MnVO2F2 (Ama2)

The starting structure is that of VOF (Ama2), with the V on one of its sites replaced by Mn.

Method
VASP relaxed the atoms and the lattice in PBE+U, with PBE PAW potentials (O, F, V_pv, Mn_pv), a 520 eV cutoff, Gaussian smearing of 0.05 eV, U = 3.25 eV on V d, U = 3.9 eV on Mn d and 2×5×5 k-points along the computed cell's own vectors. r2SCAN was run once at that geometry, with no U, from the same starting spins. The spins are collinear and spin–orbit coupling is left out, so no moment has an orbital part. An atom's moment is the part within a sphere round it, so the atoms' moments needn't add up to the cell's. In a test, such moments on V to Ni lay typically 0.2 to 0.4 μB from measured ordered moments. In a test, a search of spin orders like the one below ended with antiparallel spins for three in four known antiferromagnets, and with parallel ones for seven in eight ferromagnets.

Computing times, on virtual CPUs of a shared server
Method | k-points | Work | Runs | Total CPU time
PBE+U (VASP) | 2×5×5 | 1 cell of 24 atoms, relaxed | 4 | 4.3 h
r2SCAN (VASP) | 2×5×5 | 1 cell of 24 atoms, fixed geometry | 1 | 2 h
A total includes any relaxation, mostly from another method's geometry, and further runs for band edges, spin states, other properties or references, whose cells and meshes can differ.

The PBE+U formation energy is against the pure elements, each relaxed by the same method but with no U on V or Mn. It includes the fitted corrections of Wang et al. (2021) that the Materials Project uses: −0.687 eV for each O, −0.462 eV for each F, −1.700 eV for each V and −1.668 eV for each Mn. In a test on known compounds, such values lay typically 0.05 eV per atom from measured enthalpies, and over 0.18 in one case of ten. It doesn't show whether the crystal is stable against other compounds.

Results
Net spin moment of the 24-atom cell: PBE+U gives 24.00 μB, r2SCAN gives 24.00 μB
Formation energy: PBE+U gives −2.671 eV/atom
Volume: PBE+U gives 12.14 Å³ per atom

In PBE+U the state given has parallel spins, and a gap at the computed k-points. Its spins started with sizes of 3 μB on V and 5 μB on Mn. The crystal was first relaxed from a start with parallel spins, and two other patterns of signs were then tried at that geometry. The first state is the one given. The nearest other had antiparallel spins that cancel, and lay 27 meV per atom of Mn or V above it. An order that wasn't tried may lie lower. The relaxation kept the symmetry of the atoms and their starting spins. Any distortions of under 0.02 Å were then averaged out.

Structure
The crystal is orthorhombic, Ama2 (No. 40), with a = 12.427 Å, b = 6.994 Å, c = 6.707 Å. These and the sites are of the conventional cell, and the computed one has 24 atoms.

Element | Site | Position | Spin moment in PBE+U (μB) | Spin moment in r2SCAN (μB)
O | 8c | 0.1271, 0.3335, 0.4964 | −0.03 | −0.01
O | 4b | 1/4, 0.0195, 0.7067 | −0.08 | −0.08
O | 4a | 0, 0, 0.2948 | −0.13 | −0.13
F | 8c | 0.1189, 0.1963, 0.0024 | 0.01 | 0.02
F | 4a | 0, 0, 0.7205 | 0.03 | 0.05
F | 4b | 1/4, 0.0227, 0.2757 | 0.03 | 0.05
V | 4a | 0, 0, 0.0353 | 1.32 | 1.41
V | 4b | 1/4, 0.4894, 0.4668 | 1.24 | 1.25
Mn | 8c | 0.1247, 0.0357, 0.5013 | 4.58 | 4.45